Relaxed structures: CoNi4Cu2

In CoNi4Cu2, every Co atom was replaced by Fe or Ir. Each began in the structure of CoNi4Cu2, and the atoms and the lattice relaxed within its symmetry.

CoNi4Cu2 (C2/m), spin-polarized, relaxed in r2SCAN:
{"group": "C2/m", "cell": {"a": 10.701, "b": 2.483, "c": 6.104, "beta": 111.26}, "sites": [["Co", "2a", 0, 0, 0], ["Cu", "4i", 0.1426, 0, 0.4306], ["Ni", "4i", 0.0716, 0.5, 0.7183], ["Ni", "4i", 0.2129, 0.5, 0.1378]]}

CoNi4Cu2 (C2/m), spin-polarized, relaxed in HSE12s (doubtful):
{"group": "C2/m", "cell": {"a": 11.127, "b": 2.647, "c": 6.34, "beta": 111.4}, "sites": [["Co", "2a", 0, 0, 0], ["Cu", "4i", 0.144, 0, 0.4257], ["Ni", "4i", 0.0724, 0.5, 0.7113], ["Ni", "4i", 0.2141, 0.5, 0.1418]]}

FeNi4Cu2 (C2/m), spin-polarized, relaxed in PBEsol:
{"group": "C2/m", "cell": {"a": 10.733, "b": 2.476, "c": 6.084, "beta": 111.58}, "sites": [["Cu", "4i", 0.1428, 0, 0.4294], ["Fe", "2a", 0, 0, 0], ["Ni", "4i", 0.0713, 0.5, 0.7162], ["Ni", "4i", 0.2141, 0.5, 0.1383]]}

FeNi4Cu2 (C2/m), spin-polarized, relaxed in HSE12s (doubtful):
{"group": "C2/m", "cell": {"a": 10.695, "b": 2.682, "c": 6.422, "beta": 107.15}, "sites": [["Cu", "4i", 0.1439, 0, 0.4228], ["Fe", "2a", 0, 0, 0], ["Ni", "4i", 0.071, 0.5, 0.7074], ["Ni", "4i", 0.2172, 0.5, 0.1443]]}

Ni4IrCu2 (C2/m), relaxed in PBEsol:
{"group": "C2/m", "cell": {"a": 10.799, "b": 2.548, "c": 6.141, "beta": 111.65}, "sites": [["Cu", "4i", 0.1445, 0, 0.4358], ["Ir", "2a", 0, 0, 0], ["Ni", "4i", 0.0724, 0.5, 0.7138], ["Ni", "4i", 0.2161, 0.5, 0.1407]]}

Ni4IrCu2 (C2/m), relaxed in HSE06:
{"group": "C2/m", "cell": {"a": 10.768, "b": 2.571, "c": 6.19, "beta": 111.05}, "sites": [["Cu", "4i", 0.1441, 0, 0.4367], ["Ir", "2a", 0, 0, 0], ["Ni", "4i", 0.0716, 0.5, 0.7163], ["Ni", "4i", 0.2145, 0.5, 0.1387]]}

Ni4IrCu2 (C2/m), relaxed in HSE12s:
{"group": "C2/m", "cell": {"a": 10.651, "b": 2.584, "c": 6.207, "beta": 110.23}, "sites": [["Cu", "4i", 0.1432, 0, 0.4354], ["Ir", "2a", 0, 0, 0], ["Ni", "4i", 0.072, 0.5, 0.7173], ["Ni", "4i", 0.215, 0.5, 0.14]]}
